Relaxed structures: Zn6S3Se2Te

In Zn6S3Se2Te, one S atom in 9 (site 2 of 3) was replaced by P, Cl or Sb. All runs used one cell of 36 atoms, in which the atoms and the lattice relaxed.

Zn6S3Se2Te (Cm), relaxed in r2SCAN:
{"group": "Cm", "cell": {"a": 14.682, "b": 3.963, "c": 9.44, "beta": 105.81}, "sites": [["S", "2a", 0.0955, 0.5, 0.062], ["S", "2a", 0.3191, 0, 0.0063], ["S", "2a", 0.4319, 0.5, 0.7473], ["Se", "2a", 0.1486, 0.5, 0.6889], ["Se", "2a", 0.4889, 0.5, 0.3418], ["Te", "2a", 0.2669, 0, 0.4027], ["Zn", "2a", 0.0484, 0, 0.6152], ["Zn", "2a", 0.1065, 0, 0.2032], ["Zn", "2a", 0.2241, 0.5, 0.9543], ["Zn", "2a", 0.2818, 0.5, 0.5803], ["Zn", "2a", 0.3935, 0, 0.2586], ["Zn", "2a", 0.4448, 0, 0.8893]]}

Zn6S3Se2Te (Cm), relaxed in r2SCAN+D3(BJ):
{"group": "Cm", "cell": {"a": 14.605, "b": 3.941, "c": 9.388, "beta": 105.84}, "sites": [["S", "2a", 0.0956, 0.5, 0.062], ["S", "2a", 0.319, 0, 0.0059], ["S", "2a", 0.432, 0.5, 0.7475], ["Se", "2a", 0.1484, 0.5, 0.6889], ["Se", "2a", 0.4891, 0.5, 0.3418], ["Te", "2a", 0.2671, 0, 0.4027], ["Zn", "2a", 0.0481, 0, 0.615], ["Zn", "2a", 0.1066, 0, 0.203], ["Zn", "2a", 0.2242, 0.5, 0.9546], ["Zn", "2a", 0.2816, 0.5, 0.5808], ["Zn", "2a", 0.3936, 0, 0.2584], ["Zn", "2a", 0.4448, 0, 0.8893]]}

P substituting for S (site 2 of 3) in Zn6S3Se2Te (Cm), 1 in 9, relaxed in r2SCAN:
36
Lattice="2.5533 0 -9.1615 7.3678 -5.8658 -0.0076 -7.3678 -5.8658 0.0076" pbc="T T T"
Zn 6.487 -7.821 -8.757
Zn -0.896 -5.929 -8.786
Zn 6.471 -3.848 -8.794
Zn 3.168 -1.955 -8.185
Zn 3.098 -9.785 -8.148
Zn 3.098 -5.857 -8.148
S 2.901 -7.821 -6.823
S -4.482 -5.861 -6.806
S 2.886 -3.916 -6.813
Se -0.44 -9.789 -6.338
Se -0.44 -5.853 -6.338
Se -0.454 -1.955 -6.321
Zn 0.836 -7.821 -5.637
Zn 8.22 -5.86 -5.631
Zn 0.853 -3.917 -5.624
Zn 4.696 -7.821 -5.354
Zn -2.659 -5.869 -5.382
Zn 4.709 -3.907 -5.389
Te -2.896 -7.821 -3.673
Te 4.472 -5.855 -3.653
Te -2.896 -3.921 -3.645
Se 1.031 -7.821 -3.15
Se -6.338 -5.872 -3.151
Se 1.03 -3.905 -3.158
Zn 2.212 -9.784 -2.344
Zn 2.212 -5.858 -2.344
Zn 2.234 -1.955 -2.311
Zn -1.034 -7.821 -1.834
Zn 6.355 -5.879 -1.835
Zn -1.013 -3.897 -1.828
S -1.223 -9.787 -0.55
S -1.223 -5.855 -0.55
S -1.265 -1.955 -0.532
P -4.693 -7.821 -0.066
S 2.673 -5.878 -0.065
S -4.695 -3.898 -0.058

P substituting for S (site 2 of 3) in Zn6S3Se2Te (Cm), 1 in 9, relaxed in PBEsol:
36
Lattice="2.5351 0 -9.1071 7.3196 -5.8215 -0.0063 -7.3196 -5.8215 0.0063" pbc="T T T"
Zn 6.443 -7.762 -8.708
Zn -0.888 -5.877 -8.74
Zn 6.432 -3.826 -8.746
Zn 3.077 -9.712 -8.099
Zn 3.077 -5.812 -8.099
Zn 3.138 -1.941 -8.131
S 2.88 -7.762 -6.783
S -4.457 -5.818 -6.767
S 2.863 -3.884 -6.774
Se -0.439 -9.715 -6.308
Se -0.439 -5.81 -6.308
Se -0.452 -1.941 -6.286
Zn 0.831 -7.762 -5.604
Zn 8.166 -5.814 -5.594
Zn 0.846 -3.889 -5.588
Zn -2.645 -5.827 -5.352
Zn 4.675 -3.876 -5.358
Zn 4.661 -7.762 -5.32
Te -2.879 -7.762 -3.647
Te 4.443 -5.809 -3.628
Te -2.876 -3.894 -3.621
Se 1.024 -7.762 -3.136
Se -6.296 -5.828 -3.136
Se 1.024 -3.874 -3.142
Zn 2.2 -9.709 -2.327
Zn 2.2 -5.815 -2.327
Zn 2.22 -1.941 -2.295
Zn -1.028 -7.762 -1.824
Zn 6.313 -5.836 -1.824
Zn -1.006 -3.867 -1.818
S -1.215 -9.714 -0.547
S -1.215 -5.81 -0.547
S -1.256 -1.941 -0.527
P -4.663 -7.762 -0.061
S 2.656 -5.832 -0.062
S -4.664 -3.871 -0.055

P substituting for S (site 2 of 3) in Zn6S3Se2Te (Cm), 1 in 9, relaxed in r2SCAN+D3(BJ):
36
Lattice="2.5419 0 -9.1116 7.3296 -5.8297 -0.009 -7.3296 -5.8297 0.009" pbc="T T T"
Zn 6.456 -7.773 -8.71
Zn -0.888 -5.889 -8.741
Zn 6.442 -3.827 -8.75
Zn 3.084 -9.725 -8.104
Zn 3.084 -5.821 -8.104
Zn 3.151 -1.943 -8.139
S 2.887 -7.773 -6.787
S -4.459 -5.826 -6.768
S 2.871 -3.89 -6.777
Se -0.434 -9.729 -6.306
Se -0.434 -5.817 -6.306
Se -0.45 -1.943 -6.286
Zn 0.835 -7.773 -5.605
Zn 8.181 -5.824 -5.6
Zn 0.852 -3.892 -5.591
Zn -2.642 -5.833 -5.355
Zn 4.688 -3.883 -5.364
Zn 4.673 -7.773 -5.326
Te -2.882 -7.773 -3.653
Te 4.448 -5.818 -3.632
Te -2.882 -3.898 -3.623
Se 1.023 -7.773 -3.135
Se -6.307 -5.836 -3.134
Se 1.022 -3.88 -3.143
Zn 2.2 -9.724 -2.33
Zn 2.2 -5.822 -2.33
Zn 2.223 -1.943 -2.299
Zn -1.03 -7.773 -1.824
Zn 6.321 -5.844 -1.826
Zn -1.008 -3.872 -1.817
S -1.217 -9.727 -0.546
S -1.217 -5.818 -0.546
S -1.259 -1.943 -0.526
P -4.669 -7.773 -0.062
S 2.659 -5.841 -0.062
S -4.671 -3.875 -0.053

Cl substituting for S (site 2 of 3) in Zn6S3Se2Te (Cm), 1 in 9, relaxed in r2SCAN:
36
Lattice="2.5698 0 -9.1159 7.4036 -6.0021 -0.0108 -7.4036 -6.0021 0.0108" pbc="T T T"
Zn 6.501 -8.003 -8.711
Zn -0.751 -5.803 -8.665
Zn 6.652 -4.201 -8.676
Zn 3.115 -10.001 -8.104
Zn 3.115 -6.004 -8.104
Zn 2.839 -2.001 -7.991
S 2.934 -8.003 -6.818
S -4.494 -5.993 -6.789
S 2.91 -4.011 -6.8
Se -0.442 -9.987 -6.268
Se -0.442 -6.019 -6.268
Se -0.423 -2.001 -6.279
Zn 0.885 -8.003 -5.613
Zn 8.238 -5.986 -5.601
Zn 0.834 -4.018 -5.59
Zn 4.729 -8.003 -5.305
Zn -2.694 -6.008 -5.285
Zn 4.71 -3.996 -5.296
Te -2.883 -8.003 -3.656
Te 4.502 -6.002 -3.687
Te -2.901 -4.001 -3.676
Se 1.048 -8.003 -3.113
Se -6.354 -5.982 -3.09
Se 1.05 -4.021 -3.101
Zn 2.219 -2.001 -2.516
Zn 2.263 -9.986 -2.374
Zn 2.263 -6.019 -2.374
Zn 6.358 -6.003 -1.866
Zn -1.045 -4 -1.855
Zn -1.031 -8.003 -1.828
S -1.219 -10.015 -0.571
S -1.219 -5.991 -0.571
S -1.295 -2.001 -0.588
Cl -4.723 -8.003 -0.068
S 2.69 -6.019 -0.072
S -4.714 -3.984 -0.062

Cl substituting for S (site 2 of 3) in Zn6S3Se2Te (Cm), 1 in 9, relaxed in PBEsol:
36
Lattice="2.5479 0 -9.0553 7.3524 -5.9593 -0.0074 -7.3524 -5.9593 0.0074" pbc="T T T"
Zn 6.454 -7.946 -8.655
Zn -0.757 -5.773 -8.613
Zn 6.595 -4.16 -8.62
Zn 3.089 -9.931 -8.049
Zn 3.088 -5.961 -8.049
Zn 2.823 -1.986 -7.945
S 2.912 -7.946 -6.772
S 2.887 -3.983 -6.754
S -4.466 -5.949 -6.747
Se -0.441 -9.915 -6.226
Se -0.441 -5.977 -6.226
Se -0.42 -1.986 -6.241
Zn 0.878 -7.946 -5.576
Zn 8.181 -5.944 -5.563
Zn 0.829 -3.988 -5.555
Zn 4.695 -7.946 -5.272
Zn -2.68 -5.965 -5.253
Zn 4.673 -3.967 -5.26
Te 4.469 -5.96 -3.66
Te -2.883 -3.972 -3.652
Te -2.865 -7.946 -3.63
Se 1.041 -7.946 -3.096
Se -6.31 -5.938 -3.078
Se 1.042 -3.995 -3.085
Zn 2.203 -1.986 -2.484
Zn 2.246 -9.916 -2.352
Zn 2.246 -5.976 -2.352
Zn 6.312 -5.959 -1.851
Zn -1.025 -7.946 -1.818
Zn -1.04 -3.973 -1.843
S -1.211 -9.942 -0.57
S -1.211 -5.95 -0.57
S -1.288 -1.986 -0.59
Cl -4.69 -7.946 -0.06
S 2.67 -5.977 -0.067
S -4.682 -3.956 -0.06

Cl substituting for S (site 2 of 3) in Zn6S3Se2Te (Cm), 1 in 9, relaxed in r2SCAN+D3(BJ):
36
Lattice="2.5573 0 -9.0555 7.3632 -5.967 -0.012 -7.3632 -5.967 0.012" pbc="T T T"
Zn 6.466 -7.956 -8.657
Zn -0.757 -5.784 -8.616
Zn 6.606 -4.161 -8.628
Zn 3.101 -9.944 -8.05
Zn 3.101 -5.968 -8.05
Zn 2.841 -1.989 -7.95
S 2.921 -7.956 -6.773
S 2.896 -3.986 -6.757
S -4.468 -5.959 -6.745
Se -0.435 -9.927 -6.228
Se -0.435 -5.985 -6.228
Se -0.413 -1.989 -6.237
Zn 0.884 -7.956 -5.575
Zn 8.199 -5.949 -5.565
Zn 0.836 -3.996 -5.553
Zn 4.711 -7.956 -5.274
Zn -2.673 -5.974 -5.253
Zn 4.69 -3.971 -5.265
Te 4.476 -5.967 -3.663
Te -2.888 -3.978 -3.651
Te -2.871 -7.956 -3.627
Se 1.041 -7.956 -3.093
Se -6.321 -5.947 -3.068
Se 1.042 -3.998 -3.08
Zn 2.205 -1.989 -2.49
Zn 2.249 -9.929 -2.356
Zn 2.249 -5.983 -2.356
Zn 6.321 -5.967 -1.852
Zn -1.026 -7.956 -1.814
Zn -1.042 -3.978 -1.84
S -1.213 -9.954 -0.566
S -1.213 -5.958 -0.566
S -1.29 -1.989 -0.585
Cl -4.706 -7.956 -0.051
S 2.674 -5.983 -0.067
S -4.689 -3.962 -0.055

Sb substituting for S (site 2 of 3) in Zn6S3Se2Te (Cm), 1 in 9, spin-polarized, relaxed in r2SCAN:
36
Lattice="2.5788 0 -9.0911 7.4281 -5.9951 -0.011 -7.4281 -5.9951 0.011" pbc="T T T"
Zn 6.513 -7.993 -8.66
Zn -0.762 -5.856 -8.708
Zn 6.667 -4.136 -8.72
Zn 3.144 -10.007 -8.051
Zn 3.144 -5.98 -8.051
Zn 2.973 -1.998 -8.067
S 2.933 -7.993 -6.779
S -4.541 -5.982 -6.734
S 2.887 -4.009 -6.745
Se -0.441 -9.996 -6.254
Se -0.441 -5.991 -6.254
Se -0.448 -1.998 -6.227
Zn 0.859 -7.993 -5.602
Zn 8.258 -5.977 -5.601
Zn 0.829 -4.015 -5.59
Zn 4.722 -7.993 -5.26
Zn -2.701 -5.984 -5.291
Zn 4.727 -4.008 -5.302
Te -2.859 -7.993 -3.667
Te 4.502 -5.985 -3.65
Te -2.926 -4.007 -3.639
Se 1.045 -7.993 -3.103
Se -6.4 -5.953 -3.106
Se 1.028 -4.039 -3.117
Zn 2.207 -1.998 -2.68
Zn 2.26 -9.969 -2.335
Zn 2.26 -6.017 -2.335
Zn -1.032 -7.993 -1.787
Zn 6.377 -6.027 -1.848
Zn -1.051 -3.964 -1.837
S -1.166 -10.036 -0.562
S -1.166 -5.951 -0.562
S -1.35 -1.998 -0.556
Sb -4.694 -7.993 -0.052
S 2.706 -6.045 -0.042
S -4.722 -3.947 -0.031

Sb substituting for S (site 2 of 3) in Zn6S3Se2Te (Cm), 1 in 9, spin-polarized, relaxed in PBEsol (doubtful):
36
Lattice="2.5851 0 -9.0619 7.3756 -5.9343 -0.031 -7.3756 -5.9343 0.031" pbc="T T T"
Zn -0.733 -5.799 -8.683
Zn 6.643 -4.092 -8.714
Zn 6.494 -7.912 -8.65
Zn 3.141 -9.904 -8.032
Zn 3.141 -5.92 -8.032
Zn 2.983 -1.978 -8.006
S 2.927 -7.912 -6.76
S -4.506 -5.91 -6.687
S 2.87 -3.981 -6.718
Se -0.424 -9.896 -6.241
Se -0.424 -5.929 -6.241
Se -0.432 -1.978 -6.204
Zn 0.869 -7.912 -5.584
Zn 8.216 -5.913 -5.586
Zn 0.84 -3.978 -5.555
Zn 4.705 -7.912 -5.259
Zn -2.662 -5.92 -5.286
Zn 4.713 -3.97 -5.317
Te -2.83 -7.912 -3.674
Te 4.481 -5.922 -3.642
Te -2.895 -3.969 -3.611
Se 1.044 -7.912 -3.104
Se -6.343 -5.903 -3.077
Se 1.033 -3.987 -3.108
Zn 2.243 -1.978 -2.601
Zn 2.247 -9.874 -2.333
Zn 2.247 -5.951 -2.333
Zn 6.35 -5.972 -1.851
Zn -1.029 -7.912 -1.798
Zn -1.025 -3.918 -1.82
S -1.162 -9.929 -0.565
S -1.162 -5.895 -0.565
S -1.333 -1.978 -0.536
S 2.681 -5.98 -0.052
Sb -4.686 -7.912 -0.028
S -4.695 -3.91 -0.021

Sb substituting for S (site 2 of 3) in Zn6S3Se2Te (Cm), 1 in 9, spin-polarized, relaxed in r2SCAN+D3(BJ):
36
Lattice="2.5673 0 -9.0344 7.3905 -5.9618 -0.0122 -7.3905 -5.9618 0.0122" pbc="T T T"
Zn -0.754 -5.822 -8.658
Zn 6.637 -4.115 -8.67
Zn 6.481 -7.949 -8.607
Zn 3.132 -9.953 -7.999
Zn 3.132 -5.945 -7.999
Zn 2.959 -1.987 -8.017
S 2.918 -7.949 -6.738
S -4.517 -5.952 -6.692
S 2.873 -3.985 -6.704
Se -0.436 -9.939 -6.216
Se -0.436 -5.959 -6.216
Se -0.443 -1.987 -6.185
Zn 0.859 -7.949 -5.567
Zn 8.218 -5.944 -5.566
Zn 0.828 -3.993 -5.554
Zn -2.683 -5.952 -5.262
Zn 4.707 -3.984 -5.274
Zn 4.7 -7.949 -5.23
Te -2.843 -7.949 -3.642
Te 4.476 -5.951 -3.628
Te -2.914 -3.986 -3.616
Se 1.037 -7.949 -3.085
Se -6.37 -5.919 -3.085
Se 1.021 -4.018 -3.098
Zn 2.195 -1.987 -2.662
Zn 2.247 -9.914 -2.319
Zn 2.247 -5.984 -2.319
Zn -1.028 -7.949 -1.771
Zn 6.343 -5.995 -1.837
Zn -1.047 -3.941 -1.825
S -1.158 -9.981 -0.558
S -1.158 -5.917 -0.558
S -1.345 -1.987 -0.552
Sb -4.67 -7.949 -0.053
S 2.692 -6.011 -0.037
S -4.698 -3.925 -0.025
